Relaxed structures: WMoSiGe3

Films of WMoSiGe3 with (010) faces were cut to different thicknesses. Each has the bulk's composition, and bare surfaces. Indices refer to the conventional cell of the ordered crystal (Cm). The in-plane lattice was held at the bulk's, and all atoms relaxed.

The (010) surface of WMoSiGe3 (Cm), 4.9 Å film, relaxed in r2SCAN:
18
Lattice="8.7358 -0.0173 0 -2.4728 6.1095 0 0 0 16.2737" pbc="T T F"
Ge 5.665 4.081 6.309
Ge 0.582 2.066 6.362
Ge -0.604 5.04 6.353
Si 6.937 1.021 6.57
W 3.081 3.064 6.945
Mo 1.913 6.068 6.963
W 8.728 -0.007 8.137
Ge 2.289 0.91 8.137
Ge 5.184 2.144 8.137
Mo -1.234 3.05 8.137
Si 1.022 3.981 8.137
Ge 3.993 5.124 8.137
W 3.081 3.064 9.329
Mo 1.913 6.068 9.311
Si 6.937 1.021 9.704
Ge 0.582 2.066 9.911
Ge -0.604 5.04 9.921
Ge 5.665 4.081 9.965

The (010) surface of WMoSiGe3 (Cm), 4.9 Å film, relaxed in PBEsol:
18
Lattice="8.7328 0.0014 0 -2.4589 6.0762 0 0 0 16.2737" pbc="T T F"
Ge 5.662 4.065 6.31
Ge 0.594 2.058 6.372
Ge -0.585 5.023 6.355
Si 6.925 1.031 6.569
W 3.085 3.057 6.944
Mo 1.929 6.046 6.964
W 8.728 0.009 8.137
Ge 2.296 0.908 8.137
Ge 5.185 2.147 8.137
Mo -1.229 3.036 8.137
Si 1.029 3.971 8.137
Ge 4.005 5.106 8.137
W 3.085 3.057 9.33
Mo 1.929 6.046 9.31
Si 6.925 1.031 9.704
Ge 0.594 2.058 9.902
Ge -0.585 5.023 9.919
Ge 5.662 4.065 9.964

The (010) surface of WMoSiGe3 (Cm), 6.5 Å film, relaxed in r2SCAN:
24
Lattice="8.7358 -0.0173 0 -2.4728 6.1095 0 0 0 17.9105" pbc="T T F"
Ge 0.723 2.142 6.393
Ge 5.527 4.129 6.391
Ge -0.52 4.997 6.402
Si 6.8 0.907 6.606
W 3.064 3.212 6.732
Mo 1.97 5.93 6.675
Ge 2.508 0.969 8.014
W -0.021 0.053 8.138
Ge 5.003 2.028 8.063
Mo 7.499 2.984 8.114
Si 1.222 4.086 8.17
Ge 3.804 5.116 8.241
Si 6.826 1.022 9.741
Ge 0.672 2.069 9.669
W 3.111 3.099 9.772
Ge -0.602 5.092 9.848
Mo 1.895 6.047 9.796
Ge 5.639 4.015 9.897
W -0.067 0.166 11.178
Mo -1.162 2.884 11.236
Si 1.196 3.971 11.304
Ge 2.395 1.083 11.519
Ge 5.084 1.933 11.509
Ge 3.855 5.188 11.517

The (010) surface of WMoSiGe3 (Cm), 6.5 Å film, relaxed in PBEsol:
24
Lattice="8.7328 0.0014 0 -2.4589 6.0762 0 0 0 17.9105" pbc="T T F"
Ge 0.728 2.129 6.41
Ge 5.523 4.106 6.406
Ge -0.494 4.995 6.417
Si 6.792 0.918 6.596
W 3.078 3.177 6.745
Mo 1.971 5.936 6.693
Ge 2.508 0.971 8.049
W 8.712 0.047 8.144
Ge 5.01 2.026 8.084
Mo 7.504 2.989 8.118
Si 1.235 4.074 8.174
Ge 3.809 5.1 8.238
Si 6.831 1.036 9.737
Ge 0.672 2.061 9.673
W 3.116 3.085 9.767
Ge -0.586 5.063 9.826
Mo 1.908 6.027 9.792
Ge 5.645 4.01 9.862
W 8.673 0.139 11.166
Mo -1.166 2.897 11.218
Si 1.196 3.956 11.315
Ge 2.387 1.067 11.505
Ge 5.102 1.958 11.494
Ge 3.865 5.168 11.5

The (010) surface of WMoSiGe3 (Cm), 8.2 Å film, relaxed in r2SCAN:
30
Lattice="8.7358 -0.0173 0 -2.4728 6.1095 0 0 0 19.5474" pbc="T T F"
Ge 0.676 2.114 6.446
Ge 5.541 4.095 6.425
Ge -0.528 5.029 6.403
Si 6.843 0.956 6.588
Mo 1.933 6.057 6.695
W 3.093 3.086 6.823
W 8.712 0 8.15
Ge 2.479 0.951 8.067
Ge 5.037 1.996 8.1
Mo 7.505 3.011 8.146
Si 1.235 4.103 8.121
Ge 3.767 5.133 8.164
Si 6.919 1.038 9.774
Ge 0.605 2.055 9.774
W 3.107 3.052 9.774
Ge 5.675 4.056 9.774
Ge -0.605 5.054 9.774
Mo 1.892 6.086 9.774
W 8.712 0 11.397
Ge 5.037 1.996 11.448
Mo 7.505 3.011 11.402
Si 1.235 4.103 11.427
Ge 3.767 5.133 11.384
Ge 2.479 0.951 11.48
W 3.093 3.086 12.724
Mo 1.933 6.057 12.852
Si 6.843 0.956 12.959
Ge 0.676 2.114 13.101
Ge 5.541 4.095 13.122
Ge -0.528 5.029 13.145

The (010) surface of WMoSiGe3 (Cm), 8.2 Å film, relaxed in PBEsol:
30
Lattice="8.7328 0.0014 0 -2.4589 6.0762 0 0 0 19.5474" pbc="T T F"
Ge 5.545 4.075 6.436
Ge -0.509 5.016 6.423
Ge 0.684 2.105 6.454
Si 6.832 0.965 6.59
Mo 1.941 6.034 6.711
W 3.1 3.078 6.814
Ge 2.482 0.961 8.085
Ge 5.036 2.002 8.113
Si 1.247 4.081 8.136
W 8.711 0.019 8.158
Mo 7.508 3.015 8.154
Ge 3.78 5.112 8.174
Si 6.913 1.049 9.774
Ge 0.613 2.048 9.774
W 3.112 3.044 9.774
Ge 5.678 4.046 9.774
Ge -0.593 5.031 9.774
Mo 1.906 6.064 9.774
W 8.711 0.019 11.39
Ge 5.036 2.002 11.435
Mo 7.508 3.015 11.394
Si 1.247 4.081 11.412
Ge 3.78 5.112 11.373
Ge 2.482 0.961 11.462
W 3.1 3.078 12.734
Mo 1.941 6.034 12.836
Si 6.832 0.965 12.957
Ge 0.684 2.105 13.093
Ge 5.545 4.075 13.111
Ge -0.509 5.016 13.124

The (010) surface of WMoSiGe3 (Cm), 9.8 Å film, relaxed in r2SCAN:
36
Lattice="8.7358 -0.0173 0 -2.4728 6.1095 0 0 0 21.1842" pbc="T T F"
Ge 0.688 2.128 6.407
Ge 5.514 4.107 6.396
Ge -0.505 5.028 6.414
Si 6.827 0.934 6.593
W 3.075 3.135 6.726
Mo 1.952 6.007 6.677
Ge 2.491 0.982 8.019
W 8.725 0.002 8.138
Ge 5.009 2.014 8.063
Mo 7.492 3.006 8.127
Si 1.255 4.082 8.135
Ge 3.775 5.108 8.187
Si 6.903 1.028 9.748
Ge 0.614 2.064 9.732
W 3.091 3.088 9.797
Ge 5.661 4.052 9.765
Ge -0.604 5.054 9.76
Mo 1.903 6.05 9.805
W 8.696 0.024 11.387
Ge 2.53 1.006 11.419
Ge 5 1.99 11.424
Mo 7.507 2.986 11.379
Si 1.299 4.091 11.436
Ge 3.746 5.11 11.453
Si 6.86 1.018 13.05
Ge 0.643 2.062 12.997
W 3.121 3.065 13.046
Ge -0.595 5.077 13.121
Mo 1.888 6.07 13.057
Ge 5.622 4.028 13.165
W 8.679 0.072 14.458
Mo -1.179 2.961 14.508
Si 1.223 3.997 14.592
Ge 2.382 1.061 14.788
Ge 5.099 1.965 14.77
Ge 3.819 5.174 14.777

The (010) surface of WMoSiGe3 (Cm), 9.8 Å film, relaxed in PBEsol:
36
Lattice="8.7328 0.0014 0 -2.4589 6.0762 0 0 0 21.1842" pbc="T T F"
Ge 0.695 2.118 6.428
Ge 5.525 4.083 6.415
Ge -0.491 5.018 6.429
Si 6.818 0.944 6.595
W 3.086 3.118 6.743
Mo 1.958 5.994 6.698
W 8.722 0.02 8.148
Ge 2.491 0.983 8.053
Ge 5.015 2.014 8.091
Mo 7.496 3.011 8.139
Si 1.261 4.067 8.15
Ge 3.786 5.093 8.198
Ge 0.621 2.056 9.737
Si 6.899 1.039 9.751
W 3.099 3.076 9.802
Ge 5.666 4.044 9.766
Ge -0.593 5.029 9.761
Mo 1.913 6.03 9.808
W 8.695 0.039 11.382
Ge 2.529 1.005 11.418
Ge 5.003 1.992 11.423
Mo 7.509 2.992 11.376
Si 1.303 4.077 11.433
Ge 3.758 5.095 11.448
Si 6.857 1.029 13.034
Ge 0.649 2.054 12.986
W 3.126 3.057 13.036
Mo 1.9 6.048 13.045
Ge 5.628 4.022 13.131
Ge -0.581 5.051 13.093
W 8.682 0.081 14.442
Mo -1.179 2.955 14.486
Si 1.222 3.981 14.589
Ge 2.388 1.044 14.769
Ge 5.105 1.981 14.755
Ge 3.832 5.157 14.757
